Orthorhombic TiMo2TaS8 from first principles

The starting structure is that of MoS2 (P6_3/mmc), with 1/4 of the Mo replaced by Ti and 1/4 of the Mo replaced by Ta in one ordered arrangement.

Method
The geometry is from r2SCAN+rVV10 (our DFT code, 500 eV cutoff) under symmetry constraints. Values from rVV10 (our DFT code) follow a separate relaxation.

Computing times, on virtual CPUs of a shared Intel Xeon (Granite Rapids) server
Method | k-points | One run
r2SCAN+rVV10 (our DFT code) | 10×3×6 | 2.2 min on 2 CPUs
r2SCAN+rVV10 (VASP) | 10×3×6 | not given
rVV10 (our DFT code) | 10×3×6 | 2.5 min on 1 CPU
r2SCAN (VASP) | 10×3×6 | not given
One run is the wall time to compute the 12-atom cell from scratch, at fixed geometry with those k-points, plus any analysis of its bands, orbitals and charges, which differs between methods.

The density of states is a broadened average over interpolated bands, and can be 20% or more from the value at the Fermi level itself. The formation energy's elemental references include the S8 molecule.

Structure
data_TiMo2TaS8
_symmetry_space_group_name_H-M 'Pmm2'
_symmetry_Int_Tables_number 25
_cell_length_a 3.243
_cell_length_b 12.237
_cell_length_c 5.666
_cell_angle_alpha 90
_cell_angle_beta 90
_cell_angle_gamma 90
loop_
_atom_site_label
_atom_site_fract_x
_atom_site_fract_y
_atom_site_fract_z
S1 0 0.1252 0.6703
S2 0.5 0.3762 0.8294
S3 0.5 0.1273 0.1635
S4 0 0.3748 0.334
Ti1 0.5 0.5 0.1755
Mo1 0 0.5 0.6642
Mo2 0.5 0 0.8356
Ta1 0 0 0.3303

Properties
Method | Formation energy (eV/atom) | Volume per atom (Å³) | Density of states within 0.4 eV of E_F (states/eV per atom)
r2SCAN+rVV10 | −1.167 | 18.74 | 0.45
rVV10 | −1.058 | 19.19 | 0.51

It has no band gap in r2SCAN+rVV10, and the states at the Fermi level are mainly Mo d and S p. The tight-binding model GFN1-xTB disagrees on the volume per atom, giving 17.16 Å³.